Relaxed structures: WMoSe4

In WMoSe4, one Se atom in 16 (next to 3 W) was replaced by P, As or I. All runs used one cell of 24 atoms, in which the atoms and the lattice relaxed.

I substituting for Se (next to 3 W) in WMoSe4 (P-6m2), 1 in 16, relaxed in PBE+D3(BJ) (GPAW):
{"group": "P3m1", "cell": {"a": 6.563, "c": 12.85}, "sites": [["I", "1a", 0, 0, 0.3499], ["Mo", "1a", 0, 0, 0.9988], ["Mo", "3d", 0.5003, 0.0006, 0.9981], ["Se", "1a", 0, 0, 0.6321], ["Se", "1c", "2/3", "1/3", 0.1292], ["Se", "1c", "2/3", "1/3", 0.8679], ["Se", "3d", 0.0006, 0.5003, 0.6362], ["Se", "3d", 0.1665, 0.333, 0.868], ["Se", "3d", 0.1676, 0.3351, 0.1284], ["Se", "3d", 0.5003, 0.0007, 0.3713], ["W", "1c", "2/3", "1/3", 0.5034], ["W", "3d", 0.17, 0.3399, 0.5042]]}
